Relaxed structures: Ga2TeSe

In Ga2TeSe, a fraction x of the Ga atoms was replaced by Al. Every composition used one cell of 8 atoms with 4 of these sites, and the atoms and the lattice relaxed.

Ga2TeSe (P-6m2), relaxed in PBE+D3(BJ):
{"group": "P-6m2", "cell": {"a": 3.934, "c": 16.283}, "sites": [["Ga", "2g", 0, 0, 0.4254], ["Ga", "2i", "2/3", "1/3", 0.0753], ["Se", "2g", 0, 0, 0.143], ["Te", "2i", "2/3", "1/3", 0.3429]]}
